Relaxed structures: SrMoPO2

In SrMoPO2 at 4 GPa, every Mo atom was replaced by Cr or W. Each began in the structure of SrMoPO2, and the atoms and the lattice relaxed at 4 GPa within its symmetry.

SrMoPO2 (P4/mmm), at 4 GPa, relaxed in LDA (VASP):
{"group": "P4/mmm", "cell": {"a": 3.946, "c": 4.708}, "sites": [["Mo", "1d", 0.5, 0.5, 0.5], ["O", "2e", 0, 0.5, 0.5], ["P", "1c", 0.5, 0.5, 0], ["Sr", "1a", 0, 0, 0]]}

SrMoPO2 (P4/mmm), at 4 GPa, relaxed in mBEEF (VASP):
{"group": "P4/mmm", "cell": {"a": 3.995, "c": 4.778}, "sites": [["Mo", "1d", 0.5, 0.5, 0.5], ["O", "2e", 0, 0.5, 0.5], ["P", "1c", 0.5, 0.5, 0], ["Sr", "1a", 0, 0, 0]]}

SrMoPO2 (P4/mmm), at 4 GPa, relaxed in MS2 (VASP):
{"group": "P4/mmm", "cell": {"a": 3.998, "c": 4.781}, "sites": [["Mo", "1d", 0.5, 0.5, 0.5], ["O", "2e", 0, 0.5, 0.5], ["P", "1c", 0.5, 0.5, 0], ["Sr", "1a", 0, 0, 0]]}

SrMoPO2 (P4/mmm), at 4 GPa, relaxed in vdW-DF-cx (SIESTA):
{"group": "P4/mmm", "cell": {"a": 3.992, "c": 4.748}, "sites": [["Mo", "1d", 0.5, 0.5, 0.5], ["O", "2e", 0, 0.5, 0.5], ["P", "1c", 0.5, 0.5, 0], ["Sr", "1a", 0, 0, 0]]}

SrCrPO2 (P4/mmm), at 4 GPa, relaxed in r2SCAN (VASP):
{"group": "P4/mmm", "cell": {"a": 3.914, "c": 4.458}, "sites": [["Cr", "1d", 0.5, 0.5, 0.5], ["O", "2e", 0, 0.5, 0.5], ["P", "1c", 0.5, 0.5, 0], ["Sr", "1a", 0, 0, 0]]}

SrCrPO2 (P4/mmm), at 4 GPa, relaxed in PBEsol (Quantum ESPRESSO):
{"group": "P4/mmm", "cell": {"a": 3.865, "c": 4.457}, "sites": [["Cr", "1d", 0.5, 0.5, 0.5], ["O", "2e", 0, 0.5, 0.5], ["P", "1c", 0.5, 0.5, 0], ["Sr", "1a", 0, 0, 0]]}

SrCrPO2 (P4/mmm), at 4 GPa, relaxed in LDA (VASP):
{"group": "P4/mmm", "cell": {"a": 3.846, "c": 4.408}, "sites": [["Cr", "1d", 0.5, 0.5, 0.5], ["O", "2e", 0, 0.5, 0.5], ["P", "1c", 0.5, 0.5, 0], ["Sr", "1a", 0, 0, 0]]}

SrCrPO2 (P4/mmm), at 4 GPa, relaxed in mBEEF (VASP):
{"group": "P4/mmm", "cell": {"a": 3.915, "c": 4.474}, "sites": [["Cr", "1d", 0.5, 0.5, 0.5], ["O", "2e", 0, 0.5, 0.5], ["P", "1c", 0.5, 0.5, 0], ["Sr", "1a", 0, 0, 0]]}

SrCrPO2 (P4/mmm), at 4 GPa, relaxed in MS2 (VASP):
{"group": "P4/mmm", "cell": {"a": 3.901, "c": 4.471}, "sites": [["Cr", "1d", 0.5, 0.5, 0.5], ["O", "2e", 0, 0.5, 0.5], ["P", "1c", 0.5, 0.5, 0], ["Sr", "1a", 0, 0, 0]]}

SrCrPO2 (P4/mmm), at 4 GPa, relaxed in vdW-DF-cx (SIESTA):
{"group": "P4/mmm", "cell": {"a": 3.882, "c": 4.463}, "sites": [["Cr", "1d", 0.5, 0.5, 0.5], ["O", "2e", 0, 0.5, 0.5], ["P", "1c", 0.5, 0.5, 0], ["Sr", "1a", 0, 0, 0]]}

SrWPO2 (P4/mmm), at 4 GPa, relaxed in r2SCAN (VASP):
{"group": "P4/mmm", "cell": {"a": 4.005, "c": 4.768}, "sites": [["O", "2e", 0, 0.5, 0.5], ["P", "1c", 0.5, 0.5, 0], ["Sr", "1a", 0, 0, 0], ["W", "1d", 0.5, 0.5, 0.5]]}

SrWPO2 (P4/mmm), at 4 GPa, relaxed in PBEsol (Quantum ESPRESSO):
{"group": "P4/mmm", "cell": {"a": 3.975, "c": 4.761}, "sites": [["O", "2e", 0, 0.5, 0.5], ["P", "1c", 0.5, 0.5, 0], ["Sr", "1a", 0, 0, 0], ["W", "1d", 0.5, 0.5, 0.5]]}

SrWPO2 (P4/mmm), at 4 GPa, relaxed in LDA (VASP):
{"group": "P4/mmm", "cell": {"a": 3.957, "c": 4.731}, "sites": [["O", "2e", 0, 0.5, 0.5], ["P", "1c", 0.5, 0.5, 0], ["Sr", "1a", 0, 0, 0], ["W", "1d", 0.5, 0.5, 0.5]]}

SrWPO2 (P4/mmm), at 4 GPa, relaxed in mBEEF (VASP):
{"group": "P4/mmm", "cell": {"a": 3.993, "c": 4.774}, "sites": [["O", "2e", 0, 0.5, 0.5], ["P", "1c", 0.5, 0.5, 0], ["Sr", "1a", 0, 0, 0], ["W", "1d", 0.5, 0.5, 0.5]]}

SrWPO2 (P4/mmm), at 4 GPa, relaxed in MS2 (VASP):
{"group": "P4/mmm", "cell": {"a": 3.998, "c": 4.781}, "sites": [["O", "2e", 0, 0.5, 0.5], ["P", "1c", 0.5, 0.5, 0], ["Sr", "1a", 0, 0, 0], ["W", "1d", 0.5, 0.5, 0.5]]}

SrWPO2 (P4/mmm), at 4 GPa, relaxed in vdW-DF-cx (SIESTA):
{"group": "P4/mmm", "cell": {"a": 3.993, "c": 4.763}, "sites": [["O", "2e", 0, 0.5, 0.5], ["P", "1c", 0.5, 0.5, 0], ["Sr", "1a", 0, 0, 0], ["W", "1d", 0.5, 0.5, 0.5]]}
